Relaxed structures: ScIrO4

In ScIrO4, one Ir atom in 8 was replaced by Co or Pd. All runs used one cell of 48 atoms, in which the atoms and the lattice relaxed.

Co substituting for Ir in ScIrO4 (P21/c), 1 in 8, spin-polarized, relaxed in r2SCAN:
48
Lattice="-1.2787 5.0924 7.0281 -1.252 -5.11 7.0457 7.3361 5.0818 0.042" pbc="T T T"
Sc 6.012 3.755 1.028
O 2.79 2.093 2.16
O 6.249 5.388 2.231
Sc 0.722 1.27 2.493
O 5.362 2.822 2.808
O 1.789 -0.536 3.139
O 4.238 5.578 3.95
O 0.712 2.26 4.292
Sc 5.386 3.868 4.527
Ir 1.569 -1.235 4.947
O -0.168 -0.325 4.921
O 3.293 2.997 4.892
Ir 1.559 3.865 4.867
O 2.137 0.473 5.705
Ir 3.859 1.297 5.69
O 5.601 2.22 5.738
O 2.136 5.565 5.682
Ir 3.865 6.401 5.679
O 5.588 7.326 5.725
Sc 0.041 1.322 6.17
O 4.71 -0.287 6.341
O 4.721 4.824 6.339
O 1.186 3.053 6.631
O 1.241 -2.008 6.675
O 3.586 7.133 7.45
O 3.634 2.022 7.496
O 0.082 0.196 7.811
O 0.035 5.334 7.761
Sc 4.834 3.727 8.067
O -0.718 -2.254 8.316
O -0.806 2.789 8.345
Co 0.952 -1.324 8.416
O 2.623 -0.476 8.422
Ir 0.913 3.751 8.438
O 2.624 4.606 8.396
Ir 3.23 1.179 9.2
O 1.521 2.052 9.245
Ir 3.192 6.329 9.183
O 4.94 5.392 9.266
Sc -0.544 1.115 9.573
O 4.136 2.783 9.85
O 0.561 -0.608 10.133
O 2.951 5.575 10.966
O -0.54 2.255 11.308
Sc 4.117 3.884 11.537
O -1.42 -0.295 11.897
O 2.031 2.997 11.909
Sc -1.204 1.392 13.164

Co substituting for Ir in ScIrO4 (P21/c), 1 in 8, spin-polarized, relaxed in PBEsol (doubtful):
48
Lattice="-1.2653 5.0572 6.98 -1.2553 -5.0721 6.9927 7.3372 5.0574 0.048" pbc="T T T"
Sc 6.035 3.731 1.007
O 2.764 2.091 2.152
O 6.247 5.343 2.24
Sc 0.714 1.251 2.49
O 5.326 2.811 2.782
O 1.8 -0.53 3.13
O 4.229 5.554 3.907
O 0.723 2.239 4.256
Sc 5.407 3.876 4.486
O 3.305 3.007 4.84
Ir 1.588 -1.213 4.937
O -0.162 -0.321 4.898
Ir 1.58 3.841 4.863
Ir 3.854 1.319 5.633
Ir 3.856 6.379 5.622
O 2.13 0.491 5.702
O 5.605 2.228 5.686
O 2.137 5.531 5.669
O 5.606 7.3 5.686
Sc 0.033 1.32 6.127
O 4.699 -0.284 6.282
O 4.714 4.793 6.292
O 1.213 3.036 6.607
O 1.264 -1.998 6.656
O 3.639 2.011 7.417
O 3.607 7.087 7.396
O 0.049 5.278 7.702
O 0.098 0.19 7.773
Sc 4.853 3.712 7.994
O -0.712 -2.258 8.234
O 2.619 -0.472 8.335
O -0.798 2.749 8.282
O 2.633 4.594 8.326
Co 0.976 -1.324 8.38
Ir 0.933 3.717 8.391
Ir 3.223 1.176 9.121
Ir 3.193 6.285 9.105
O 1.521 2.045 9.199
O 4.944 5.338 9.224
Sc -0.558 1.097 9.542
O 4.124 2.771 9.768
O 0.565 -0.587 10.071
O 2.95 5.563 10.888
O -0.523 2.249 11.234
Sc 4.158 3.874 11.458
O -1.407 -0.276 11.811
O 2.045 3 11.821
Sc -1.197 1.404 13.077

Pd substituting for Ir in ScIrO4 (P21/c), 1 in 8, relaxed in r2SCAN:
48
Lattice="-1.2973 5.1257 7.059 -1.2962 -5.1159 7.052 7.382 5.12 0.0273" pbc="T T T"
Sc 6.017 3.811 1.034
O 2.78 2.013 2.204
O 6.281 5.452 2.255
Sc 0.731 1.242 2.516
O 5.327 2.848 2.804
O 1.826 -0.545 3.131
O 4.259 5.659 3.941
O 0.717 2.293 4.264
Sc 5.394 3.92 4.523
Ir 1.58 -1.239 4.931
O -0.175 -0.341 4.895
O 3.292 3.036 4.879
Ir 1.566 3.89 4.935
O 2.136 0.474 5.712
Ir 3.856 1.335 5.673
O 5.61 2.249 5.696
O 2.14 5.579 5.741
Ir 3.856 6.446 5.684
O 5.622 7.358 5.73
Sc 0.037 1.333 6.085
O 4.714 -0.264 6.34
O 4.712 4.842 6.335
O 1.219 -2.069 6.625
O 1.189 3.079 6.676
O 3.641 2.056 7.469
O 3.629 7.147 7.488
O 0.016 0.311 7.796
O 0.037 5.367 7.778
Sc 4.793 3.803 8.073
O -0.839 -2.293 8.327
O 2.684 -0.385 8.366
O -0.85 2.891 8.404
O 2.632 4.656 8.416
Pd 0.922 -1.32 8.455
Ir 0.911 3.792 8.455
Ir 3.225 1.26 9.205
Ir 3.21 6.351 9.21
O 1.505 2.107 9.26
O 4.966 5.436 9.302
Sc -0.594 1.199 9.587
O 4.08 2.865 9.869
O 0.499 -0.487 10.236
O 2.964 5.637 11.005
O -0.568 2.281 11.317
Sc 4.119 3.917 11.608
O -1.48 -0.308 11.972
O 2.004 3.034 11.958
Sc -1.267 1.396 13.155
